Relaxed structures from a DFT study of C on Zn's site in ZnO (P63mc)

They can include metastable forms and reference structures, such as a clean host or a free molecule. Learned potentials proposed many of the starting structures, and made any amorphous part.

A periodic cell (CO36Zn35, charge +2), relaxed in r2SCAN:
72
Lattice="9.7064 0 0 4.8532 8.406 0 0 0 10.4233" pbc="T T T"
Zn 9.712 7.478 0.021
Zn 3.313 1.968 0.054
Zn 6.422 1.957 0.055
Zn 6.462 7.302 0.053
Zn 12.959 7.294 0.061
C 9.705 1.303 0.175
O 9.709 1.607 1.455
O 3.231 1.849 1.974
O 6.483 1.844 1.979
O 4.853 4.639 1.956
O 8.048 4.67 1.951
O 11.356 4.667 1.952
O 6.443 7.44 1.982
O 12.964 7.436 1.99
O 9.703 7.465 1.992
Zn 1.688 0.866 2.605
Zn 8.021 0.859 2.619
Zn 3.24 3.73 2.63
Zn 6.46 3.726 2.63
Zn 9.7 3.933 2.555
Zn 8.082 6.533 2.624
Zn 11.318 6.53 2.625
Zn 4.853 0.912 2.653
Zn 4.852 6.472 2.67
O 1.604 0.938 4.544
O 9.708 3.731 4.481
O 4.86 0.946 4.616
O 8.113 0.94 4.554
O 3.231 3.713 4.591
O 6.48 3.718 4.592
O 4.857 6.532 4.626
O 8.084 6.546 4.586
O 11.334 6.544 4.588
Zn 3.231 1.858 5.246
Zn 6.488 1.864 5.248
Zn 9.717 1.902 5.188
Zn 4.855 4.647 5.214
Zn 8.1 4.671 5.205
Zn 11.322 4.667 5.206
Zn 6.476 7.473 5.238
Zn 9.71 7.469 5.219
Zn 12.946 7.471 5.238
O 9.707 1.931 7.158
O 4.847 4.65 7.187
O 8.091 4.68 7.168
O 11.315 4.681 7.167
O 6.457 7.514 7.235
O 9.704 7.479 7.191
O 12.948 7.514 7.234
O 3.198 1.839 7.253
O 6.5 1.842 7.254
Zn 4.847 0.92 7.822
Zn 1.55 0.967 7.768
Zn 8.153 0.969 7.751
Zn 3.211 3.743 7.782
Zn 6.482 3.746 7.785
Zn 4.847 6.512 7.777
Zn 8.091 6.539 7.793
Zn 11.314 6.537 7.797
Zn 9.703 3.775 7.894
O 4.861 0.959 9.82
O 3.219 3.74 9.767
O 6.488 3.735 9.77
O 9.705 3.779 9.811
O 4.857 6.51 9.766
O 8.085 6.593 9.78
O 11.334 6.589 9.783
O 1.139 1.05 10.004
O 8.568 1.037 9.999
Zn 4.854 4.637 10.404
Zn 8.124 4.669 10.386
Zn 11.288 4.664 10.386

A periodic cell (CO36Zn35, charge +2), relaxed in r2SCAN:
72
Lattice="9.7064 0 0 4.8532 8.406 0 0 0 10.4233" pbc="T T T"
Zn 3.252 1.927 0.012
Zn 6.476 1.926 0.01
C 9.714 1.863 0.011
Zn 8.052 4.655 0.01
Zn 11.385 4.654 0.014
Zn 6.44 7.443 0.009
Zn 12.998 7.447 0.012
Zn 9.72 7.479 0.04
O 9.709 1.869 1.456
O 3.234 1.874 1.952
O 6.477 1.874 1.952
O 4.855 4.669 1.963
O 8.086 4.663 1.952
O 11.329 4.664 1.954
O 6.465 7.471 1.951
O 9.709 7.472 2.005
O 12.953 7.473 1.954
Zn 1.636 0.923 2.528
Zn 8.07 0.923 2.535
Zn 9.706 3.753 2.53
Zn 4.854 0.936 2.63
Zn 3.243 3.738 2.633
Zn 6.465 3.739 2.632
Zn 4.855 6.527 2.632
Zn 8.088 6.535 2.628
Zn 11.327 6.537 2.63
O 1.611 0.946 4.491
O 8.112 0.945 4.496
O 9.716 3.722 4.494
O 4.862 0.95 4.603
O 3.231 3.731 4.603
O 6.497 3.731 4.602
O 8.086 6.535 4.601
O 11.345 6.536 4.604
O 4.864 6.559 4.602
Zn 3.225 1.857 5.227
Zn 6.502 1.858 5.229
Zn 9.717 1.872 5.162
Zn 4.867 4.675 5.192
Zn 8.124 4.665 5.228
Zn 11.312 4.665 5.226
Zn 6.486 7.503 5.228
Zn 9.715 7.476 5.212
Zn 12.951 7.5 5.229
O 9.708 1.864 7.131
O 3.196 1.835 7.237
O 6.51 1.836 7.239
O 8.134 4.647 7.238
O 11.28 4.648 7.237
O 4.853 4.667 7.171
O 6.478 7.516 7.237
O 9.707 7.468 7.196
O 12.937 7.517 7.238
Zn 4.851 0.922 7.81
Zn 8.147 0.964 7.846
Zn 3.238 3.734 7.767
Zn 6.466 3.734 7.768
Zn 9.707 3.664 7.848
Zn 4.853 6.53 7.768
Zn 8.095 6.536 7.808
Zn 11.317 6.537 7.81
Zn 1.559 0.962 7.851
O 4.862 0.947 9.811
O 3.24 3.738 9.752
O 6.484 3.739 9.753
O 4.863 6.543 9.754
O 8.092 6.538 9.811
O 11.344 6.537 9.812
O 1.188 1.188 9.964
O 8.533 1.191 9.963
O 9.71 3.223 9.968
Zn 4.864 4.673 10.41

A periodic cell (CO70Zn69, charge +2), relaxed in r2SCAN:
140
Lattice="9.7064 5.604 -5.2116 3.2355 11.208 5.2116 11.3242 -2.802 5.2116" pbc="T T T"
O 9.709 7.204 -3.773
O 8.098 4.636 -3.241
O 11.321 4.641 -3.246
Zn 6.449 3.711 -2.595
Zn 9.713 3.685 -2.568
Zn 8.017 6.467 -2.617
Zn 11.406 6.474 -2.622
O 8.119 6.548 -0.69
O 11.309 6.552 -0.693
O 9.7 9.318 -0.715
O 11.303 12.131 -0.656
O 6.473 3.741 -0.632
O 9.716 3.746 -0.62
O 12.965 3.759 -0.627
O 16.253 3.754 -0.621
O 14.56 6.548 -0.628
O 12.938 9.341 -0.628
Zn 6.458 1.87 -0.016
Zn 9.701 1.867 0.008
Zn 12.928 1.883 0.002
Zn 3.297 1.984 0.043
Zn 4.862 4.692 -0.01
Zn 8.094 4.673 0.001
Zn 11.336 4.68 0.007
Zn 14.584 4.684 0.005
Zn 17.749 4.782 0.05
Zn 6.494 7.479 -0.007
Zn 9.716 7.481 0.004
Zn 12.941 7.478 0.004
Zn 16.17 7.504 0.006
Zn 8.099 10.277 -0.006
Zn 11.316 10.265 -0.013
Zn 14.564 10.271 -0.002
Zn 12.937 13.001 -0.014
O 4.86 -0.925 1.983
O 3.225 1.874 1.967
O 6.463 1.87 1.959
O 9.703 1.885 1.972
O 12.934 1.888 1.969
O 16.186 1.873 1.974
O 1.647 4.669 1.953
O 4.856 4.668 1.962
O 8.089 4.687 1.963
O 11.324 4.692 1.973
O 14.575 4.68 1.977
O 17.821 4.68 1.977
O 6.482 7.48 1.963
O 9.71 7.483 1.962
O 12.936 7.474 1.975
O 16.169 7.474 1.983
O 19.374 7.486 1.966
O 8.106 10.279 1.965
O 11.318 10.272 1.956
O 14.553 10.27 1.977
O 17.771 10.291 1.978
O 9.698 13.071 1.961
O 12.931 13.065 1.956
O 16.173 13.088 1.956
Zn 4.873 0.937 2.618
Zn 8.092 0.963 2.589
Zn 14.545 0.966 2.583
Zn 6.481 3.742 2.589
Zn 9.706 3.749 2.605
Zn 16.169 3.737 2.608
Zn 3.254 3.758 2.624
Zn 12.941 3.754 2.603
Zn 4.871 6.534 2.589
Zn 8.098 6.544 2.603
Zn 14.549 6.545 2.62
Zn 11.323 6.55 2.621
Zn 17.771 6.561 2.634
Zn 21.024 6.758 2.569
Zn 6.492 9.342 2.574
Zn 9.717 9.341 2.616
Zn 12.934 9.341 2.607
Zn 16.169 9.343 2.618
Zn 19.382 9.378 2.599
Zn 8.088 12.138 2.595
Zn 11.318 12.13 2.601
Zn 14.563 12.138 2.581
Zn 17.781 12.153 2.609
Zn 16.206 14.928 2.62
Zn 11.319 0.978 2.683
O 8.088 0.959 4.57
O 11.316 0.957 4.605
O 14.553 0.961 4.563
O 6.47 3.747 4.566
O 16.202 3.749 4.575
O 9.692 3.763 4.581
O 12.953 3.763 4.58
O 4.866 6.535 4.567
O 17.794 6.549 4.602
O 8.093 6.554 4.574
O 11.33 6.557 4.601
O 14.568 6.555 4.606
O 3.233 9.3 4.565
O 12.938 9.35 4.596
O 19.398 9.345 4.583
O 6.478 9.369 4.561
O 9.709 9.358 4.594
O 16.18 9.352 4.605
O 11.307 12.141 4.582
O 8.018 12.153 4.582
O 14.553 12.171 4.554
O 17.793 12.154 4.593
O 21.024 12.165 4.568
O 10.185 -1.772 4.78
O 12.46 -1.77 4.777
Zn 9.737 1.878 5.175
Zn 12.897 1.875 5.166
Zn 8.079 4.684 5.21
Zn 11.319 4.673 5.199
Zn 14.572 4.674 5.197
Zn 6.481 7.466 5.194
Zn 9.704 7.48 5.212
Zn 12.946 7.481 5.22
Zn 16.179 7.486 5.23
Zn 4.85 10.089 5.25
Zn 8.1 10.283 5.22
Zn 11.326 10.28 5.23
Zn 14.557 10.314 5.169
Zn 17.793 10.29 5.229
Zn 21.016 10.265 5.192
Zn 19.398 13.092 5.213
Zn 22.649 12.895 5.254
C 11.324 -1.509 5.374
O 11.319 4.67 7.188
O 14.577 4.67 7.179
O 9.696 7.483 7.194
O 12.948 7.504 7.238
O 16.178 7.509 7.242
O 11.361 10.269 7.244
O 14.56 10.336 7.165
O 17.764 10.271 7.244
Zn 13.004 9.374 7.737
Zn 16.12 9.379 7.739
Zn 12.954 3.756 7.787
Zn 11.308 6.54 7.789
Zn 14.563 6.52 7.788
Zn 9.713 9.344 7.815

A periodic cell (CO36Zn35, charge +2), relaxed in HSE06:
72
Lattice="9.7064 0 0 4.8532 8.406 0 0 0 10.4233" pbc="T T T"
Zn 4.857 4.634 0
Zn 9.71 7.477 0.019
Zn 3.316 1.966 0.059
Zn 6.416 1.964 0.057
Zn 6.458 7.29 0.059
Zn 12.96 7.288 0.059
C 9.706 1.278 0.174
O 9.708 1.591 1.435
O 3.231 1.853 1.979
O 6.475 1.854 1.978
O 4.851 4.642 1.977
O 8.053 4.67 1.953
O 11.355 4.666 1.953
O 6.452 7.436 1.986
O 12.956 7.434 1.987
O 9.705 7.464 1.995
Zn 1.699 0.859 2.602
Zn 8.002 0.856 2.602
Zn 3.237 3.732 2.644
Zn 6.464 3.733 2.642
Zn 9.703 3.952 2.565
Zn 8.09 6.531 2.631
Zn 11.318 6.527 2.63
Zn 4.853 0.912 2.651
Zn 4.851 6.483 2.666
O 1.605 0.939 4.537
O 8.105 0.937 4.537
O 9.707 3.737 4.484
O 4.856 0.944 4.615
O 3.233 3.719 4.604
O 6.479 3.718 4.603
O 4.857 6.531 4.621
O 8.086 6.545 4.593
O 11.331 6.544 4.592
Zn 3.23 1.863 5.241
Zn 6.482 1.863 5.24
Zn 9.709 1.901 5.159
Zn 4.857 4.65 5.226
Zn 8.094 4.67 5.21
Zn 11.322 4.669 5.21
Zn 6.473 7.472 5.227
Zn 9.71 7.47 5.227
Zn 12.946 7.469 5.226
O 9.703 1.924 7.133
O 4.851 4.65 7.199
O 8.084 4.688 7.172
O 11.322 4.686 7.172
O 6.454 7.508 7.225
O 9.705 7.486 7.2
O 12.954 7.503 7.225
O 3.197 1.844 7.251
O 6.505 1.845 7.251
Zn 1.544 0.961 7.732
Zn 8.156 0.957 7.725
Zn 4.852 0.929 7.824
Zn 3.214 3.747 7.797
Zn 6.486 3.747 7.799
Zn 4.852 6.511 7.79
Zn 8.091 6.545 7.8
Zn 11.316 6.543 7.8
Zn 9.701 3.775 7.871
O 4.863 0.962 9.825
O 3.226 3.736 9.783
O 6.488 3.738 9.784
O 9.707 3.808 9.78
O 4.857 6.5 9.781
O 8.082 6.597 9.787
O 11.337 6.593 9.787
O 1.125 1.036 10.001
O 8.579 1.03 10.004
Zn 8.132 4.665 10.379
Zn 11.286 4.661 10.377

A periodic cell (CO36Zn35, charge +1, net moment 1 μB), relaxed in HSE06:
72
Lattice="9.7064 0 0 4.8532 8.406 0 0 0 10.4233" pbc="T T T"
Zn 3.248 1.922 0.017
Zn 6.477 1.92 0.015
C 9.712 1.867 0.005
Zn 8.052 4.651 0.015
Zn 11.377 4.651 0.017
Zn 6.436 7.446 0.014
Zn 12.992 7.45 0.014
Zn 9.715 7.475 0.028
O 9.712 1.869 1.442
O 3.238 1.877 1.959
O 6.48 1.877 1.958
O 4.858 4.669 1.975
O 8.088 4.662 1.957
O 11.334 4.662 1.959
O 6.468 7.47 1.956
O 9.713 7.472 1.998
O 12.957 7.471 1.957
Zn 1.639 0.923 2.52
Zn 8.073 0.922 2.525
Zn 9.71 3.755 2.521
Zn 4.858 0.934 2.627
Zn 3.247 3.739 2.641
Zn 6.467 3.74 2.64
Zn 4.857 6.528 2.638
Zn 8.093 6.537 2.625
Zn 11.329 6.537 2.626
O 1.606 0.944 4.485
O 8.111 0.945 4.488
O 9.712 3.718 4.486
O 4.859 0.946 4.601
O 3.229 3.729 4.61
O 6.489 3.731 4.609
O 8.086 6.534 4.6
O 11.339 6.534 4.601
O 4.86 6.552 4.607
Zn 3.222 1.854 5.219
Zn 6.498 1.856 5.22
Zn 9.714 1.87 5.157
Zn 4.86 4.672 5.202
Zn 8.118 4.662 5.219
Zn 11.308 4.662 5.219
Zn 6.481 7.498 5.218
Zn 9.714 7.474 5.213
Zn 12.947 7.498 5.219
O 9.71 1.869 7.126
O 3.203 1.843 7.23
O 6.512 1.844 7.23
O 4.857 4.669 7.183
O 8.133 4.651 7.229
O 11.288 4.651 7.229
O 6.478 7.516 7.228
O 9.711 7.472 7.195
O 12.945 7.515 7.228
Zn 4.857 0.926 7.813
Zn 1.564 0.965 7.836
Zn 8.148 0.965 7.835
Zn 3.24 3.736 7.783
Zn 6.472 3.737 7.784
Zn 9.71 3.671 7.838
Zn 4.857 6.533 7.784
Zn 8.098 6.541 7.812
Zn 11.322 6.541 7.812
O 4.859 0.95 9.815
O 3.237 3.736 9.771
O 6.482 3.737 9.771
O 4.86 6.543 9.771
O 8.084 6.534 9.814
O 11.343 6.533 9.814
O 1.175 1.194 9.961
O 8.54 1.193 9.96
O 9.712 3.217 9.964
Zn 4.861 4.672 10.42

A periodic cell (CO36Zn35, charge +2), relaxed in DD-RSH-CAM:
72
Lattice="9.7064 0 0 4.8532 8.406 0 0 0 10.4233" pbc="T T T"
Zn 4.857 4.632 0.002
Zn 9.711 7.476 0.017
Zn 3.316 1.968 0.065
Zn 6.412 1.968 0.063
Zn 6.453 7.287 0.065
Zn 12.965 7.285 0.064
C 9.704 1.258 0.18
O 9.709 1.573 1.425
O 3.228 1.854 1.983
O 6.475 1.856 1.983
O 4.851 4.641 1.98
O 8.057 4.67 1.957
O 11.351 4.668 1.957
O 6.454 7.43 1.993
O 12.954 7.428 1.992
O 9.705 7.468 1.997
Zn 1.708 0.848 2.6
Zn 7.993 0.846 2.597
Zn 4.852 0.915 2.647
Zn 3.235 3.736 2.642
Zn 6.466 3.737 2.642
Zn 9.704 3.95 2.569
Zn 8.095 6.529 2.629
Zn 11.315 6.526 2.628
Zn 4.851 6.482 2.665
O 1.607 0.937 4.536
O 8.103 0.935 4.532
O 9.707 3.741 4.489
O 4.856 0.943 4.612
O 3.234 3.722 4.603
O 6.478 3.721 4.602
O 4.857 6.531 4.619
O 8.089 6.547 4.592
O 11.329 6.547 4.592
Zn 9.707 1.9 5.15
Zn 3.233 1.867 5.233
Zn 6.479 1.867 5.232
Zn 4.857 4.652 5.23
Zn 8.09 4.673 5.212
Zn 11.326 4.673 5.211
Zn 6.473 7.467 5.224
Zn 9.709 7.471 5.231
Zn 12.946 7.465 5.222
O 9.703 1.922 7.121
O 3.198 1.847 7.247
O 6.503 1.847 7.247
O 4.851 4.651 7.203
O 8.082 4.689 7.175
O 11.325 4.687 7.174
O 6.452 7.507 7.224
O 9.705 7.488 7.206
O 12.956 7.503 7.223
Zn 1.544 0.963 7.709
Zn 8.155 0.959 7.701
Zn 4.851 0.932 7.824
Zn 3.216 3.748 7.801
Zn 6.486 3.748 7.802
Zn 4.852 6.512 7.794
Zn 8.09 6.548 7.802
Zn 11.317 6.545 7.802
Zn 9.702 3.777 7.859
O 4.862 0.966 9.829
O 3.229 3.736 9.789
O 6.487 3.738 9.789
O 9.709 3.838 9.766
O 4.857 6.493 9.788
O 8.078 6.6 9.79
O 11.342 6.598 9.79
O 1.11 1.021 10.014
O 8.591 1.016 10.015
Zn 8.131 4.67 10.38
Zn 11.29 4.666 10.379

A periodic cell (CO36Zn35, charge +1, net moment 1 μB), relaxed in DD-RSH-CAM:
72
Lattice="9.7064 0 0 4.8532 8.406 0 0 0 10.4233" pbc="T T T"
Zn 3.245 1.924 0.021
Zn 6.478 1.923 0.02
C 9.711 1.869 0.003
Zn 8.047 4.645 0.019
Zn 11.379 4.647 0.02
Zn 4.859 4.671 -0.001
Zn 6.431 7.444 0.019
Zn 12.994 7.448 0.018
Zn 9.713 7.474 0.024
O 9.712 1.868 1.425
O 3.238 1.878 1.964
O 6.48 1.878 1.964
O 4.859 4.67 1.98
O 8.087 4.664 1.962
O 11.337 4.663 1.963
O 6.468 7.468 1.961
O 9.712 7.472 1.998
O 12.957 7.469 1.962
Zn 1.642 0.921 2.515
Zn 8.071 0.92 2.519
Zn 9.711 3.759 2.514
Zn 4.858 0.932 2.623
Zn 3.249 3.741 2.641
Zn 6.468 3.741 2.641
Zn 4.859 6.528 2.64
Zn 8.096 6.538 2.623
Zn 11.328 6.538 2.623
O 1.611 0.942 4.485
O 8.106 0.942 4.488
O 9.711 3.722 4.485
O 4.859 0.944 4.6
O 3.232 3.731 4.61
O 6.486 3.731 4.61
O 4.859 6.549 4.609
O 8.088 6.535 4.6
O 11.337 6.534 4.6
Zn 9.712 1.869 5.139
Zn 3.224 1.857 5.216
Zn 6.493 1.857 5.218
Zn 4.859 4.671 5.213
Zn 8.114 4.662 5.216
Zn 11.311 4.662 5.215
Zn 6.478 7.493 5.215
Zn 9.713 7.473 5.218
Zn 12.946 7.493 5.216
O 9.711 1.869 7.11
O 3.204 1.845 7.232
O 6.511 1.846 7.232
O 4.858 4.67 7.193
O 8.131 4.652 7.23
O 11.292 4.652 7.23
O 6.478 7.515 7.23
O 9.711 7.473 7.202
O 12.945 7.514 7.23
Zn 4.858 0.928 7.815
Zn 1.563 0.968 7.819
Zn 8.152 0.968 7.818
Zn 3.24 3.737 7.786
Zn 6.476 3.737 7.786
Zn 9.711 3.669 7.818
Zn 4.858 6.538 7.786
Zn 8.099 6.542 7.814
Zn 11.323 6.542 7.814
O 4.859 0.952 9.819
O 3.24 3.737 9.776
O 6.477 3.738 9.776
O 4.859 6.538 9.776
O 8.08 6.531 9.818
O 11.344 6.532 9.818
O 1.16 1.202 9.965
O 8.553 1.199 9.966
O 9.713 3.203 9.964
